Relaxed structures: La2Ni2O5

In La2Ni2O5, a fraction x of the Ni atoms was replaced by Co. Every composition used one cell of 18 atoms with 4 of these sites, and the atoms and the lattice relaxed.

La2Ni2O5 (C2/c), spin-polarized, relaxed in HSE06:
{"group": "C2/c", "cell": {"a": 7.81, "b": 7.849, "c": 7.506, "beta": 95.33}, "sites": [["La", "8f", 0.2476, 0.2328, 0.7486], ["Ni", "4a", 0, 0, 0], ["Ni", "4b", 0, 0.5, 0], ["O", "4e", 0, 0.4417, 0.25], ["O", "8f", 0.0349, 0.2309, 0.9564], ["O", "8f", 0.2292, 0.0408, 0.4673]]}

La4CoNi3O10 (P-1), spin-polarized, relaxed in PBEsol:
{"group": "P-1", "cell": {"a": 5.461, "b": 5.462, "c": 7.354, "alpha": 86.91, "beta": 87.64, "gamma": 89.59}, "sites": [["Co", "1b", 0, 0, 0.5], ["La", "2i", 0.0044, 0.497, 0.7515], ["La", "2i", 0.4915, 0.0021, 0.2477], ["Ni", "1a", 0, 0, 0], ["Ni", "1e", 0.5, 0.5, 0], ["Ni", "1h", 0.5, 0.5, 0.5], ["O", "2i", 0.2088, 0.7334, 0.4549], ["O", "2i", 0.209, 0.2662, 0.0162], ["O", "2i", 0.2646, 0.7874, 0.0373], ["O", "2i", 0.2662, 0.2017, 0.5153], ["O", "2i", 0.4461, 0.5544, 0.7498]]}

La4CoNi3O10 (P-1), spin-polarized, relaxed in r2SCAN:
{"group": "P-1", "cell": {"a": 5.518, "b": 5.526, "c": 7.506, "alpha": 94.08, "beta": 92.18, "gamma": 90.25}, "sites": [["Co", "1b", 0, 0, 0.5], ["La", "2i", 0.007, 0.4922, 0.2497], ["La", "2i", 0.4862, 0.0092, 0.7503], ["Ni", "1a", 0, 0, 0], ["Ni", "1e", 0.5, 0.5, 0], ["Ni", "1h", 0.5, 0.5, 0.5], ["O", "2i", 0.1972, 0.2666, 0.9693], ["O", "2i", 0.2061, 0.7343, 0.5484], ["O", "2i", 0.2652, 0.1986, 0.4865], ["O", "2i", 0.2662, 0.7976, 0.9618], ["O", "2i", 0.4379, 0.5526, 0.2502]]}

La2CoNiO5 (P-1), spin-polarized, relaxed in HSE06:
{"group": "P-1", "cell": {"a": 5.563, "b": 5.574, "c": 7.513, "alpha": 94.85, "beta": 93.73, "gamma": 91.02}, "sites": [["Co", "1b", 0, 0, 0.5], ["Co", "1e", 0.5, 0.5, 0], ["La", "2i", 0.0138, 0.4802, 0.2491], ["La", "2i", 0.477, 0.0163, 0.7494], ["Ni", "1a", 0, 0, 0], ["Ni", "1h", 0.5, 0.5, 0.5], ["O", "2i", 0.1822, 0.2705, 0.9601], ["O", "2i", 0.1975, 0.7306, 0.5457], ["O", "2i", 0.2671, 0.8105, 0.9586], ["O", "2i", 0.2686, 0.1868, 0.4695], ["O", "2i", 0.4413, 0.5559, 0.2502]]}

La2CoNiO5 (P-1), spin-polarized, relaxed in PBEsol (doubtful):
{"group": "P-1", "cell": {"a": 5.423, "b": 5.433, "c": 7.395, "alpha": 88.79, "beta": 86.07, "gamma": 89.84}, "sites": [["Co", "1b", 0, 0, 0.5], ["Co", "1e", 0.5, 0.5, 0], ["La", "2i", 0.0039, 0.4952, 0.249], ["La", "2i", 0.4991, 0.998, 0.7502], ["Ni", "1a", 0, 0, 0], ["Ni", "1h", 0.5, 0.5, 0.5], ["O", "2i", 0.2054, 0.2668, 0.5], ["O", "2i", 0.2163, 0.7254, 0.9661], ["O", "2i", 0.2626, 0.7897, 0.5474], ["O", "2i", 0.272, 0.2138, 0.0266], ["O", "2i", 0.4582, 0.5637, 0.2473]]}

La2CoNiO5 (P-1), spin-polarized, relaxed in r2SCAN:
{"group": "P-1", "cell": {"a": 5.537, "b": 5.559, "c": 7.477, "alpha": 93.67, "beta": 93.06, "gamma": 90.81}, "sites": [["Co", "1b", 0, 0, 0.5], ["Co", "1e", 0.5, 0.5, 0], ["La", "2i", 0.0083, 0.4887, 0.2492], ["La", "2i", 0.4865, 0.0089, 0.7506], ["Ni", "1a", 0, 0, 0], ["Ni", "1h", 0.5, 0.5, 0.5], ["O", "2i", 0.1953, 0.2703, 0.9751], ["O", "2i", 0.2047, 0.732, 0.5435], ["O", "2i", 0.2638, 0.8031, 0.9592], ["O", "2i", 0.2656, 0.1966, 0.4786], ["O", "2i", 0.4463, 0.5571, 0.2494]]}

La4Co3NiO10 (P-1), spin-polarized, relaxed in PBEsol:
{"group": "P-1", "cell": {"a": 5.444, "b": 5.445, "c": 7.357, "alpha": 93.18, "beta": 91.08, "gamma": 90.2}, "sites": [["Co", "1a", 0, 0, 0], ["Co", "1b", 0, 0, 0.5], ["Co", "1h", 0.5, 0.5, 0.5], ["La", "2i", 0.007, 0.5117, 0.7487], ["La", "2i", 0.4996, 0.9872, 0.2509], ["Ni", "1e", 0.5, 0.5, 0], ["O", "2i", 0.2027, 0.2667, 0.9673], ["O", "2i", 0.2271, 0.75, 0.5423], ["O", "2i", 0.2546, 0.2249, 0.5064], ["O", "2i", 0.2719, 0.7944, 0.9622], ["O", "2i", 0.4318, 0.5322, 0.2528]]}

La4Co3NiO10 (P-1), spin-polarized, relaxed in r2SCAN:
{"group": "P-1", "cell": {"a": 5.544, "b": 5.564, "c": 7.498, "alpha": 93.22, "beta": 94.1, "gamma": 90.96}, "sites": [["Co", "1a", 0, 0, 0], ["Co", "1b", 0, 0, 0.5], ["Co", "1h", 0.5, 0.5, 0.5], ["La", "2i", 0.0069, 0.4855, 0.7505], ["La", "2i", 0.4901, 0.0081, 0.2506], ["Ni", "1e", 0.5, 0.5, 0], ["O", "2i", 0.194, 0.266, 0.4813], ["O", "2i", 0.2045, 0.7304, 0.0405], ["O", "2i", 0.2646, 0.1957, 0.9728], ["O", "2i", 0.2676, 0.7994, 0.4532], ["O", "2i", 0.4476, 0.5611, 0.7495]]}

La2Co2O5 (C2/c), spin-polarized, relaxed in PBEsol:
{"group": "C2/c", "cell": {"a": 7.771, "b": 7.657, "c": 7.302, "beta": 92.81}, "sites": [["Co", "4a", 0, 0, 0], ["Co", "4b", 0, 0.5, 0], ["La", "8f", 0.2493, 0.2475, 0.7504], ["O", "4e", 0, 0.4543, 0.25], ["O", "8f", 0.027, 0.239, 0.9648], ["O", "8f", 0.2374, 0.0284, 0.49]]}

La2Co2O5 (C2/c), spin-polarized, relaxed in r2SCAN:
{"group": "C2/c", "cell": {"a": 7.94, "b": 7.853, "c": 7.445, "beta": 94.66}, "sites": [["Co", "4a", 0, 0, 0], ["Co", "4b", 0, 0.5, 0], ["La", "8f", 0.2487, 0.2362, 0.7491], ["O", "4e", 0, 0.4487, 0.25], ["O", "8f", 0.0349, 0.2286, 0.9611], ["O", "8f", 0.2347, 0.0395, 0.4764]]}
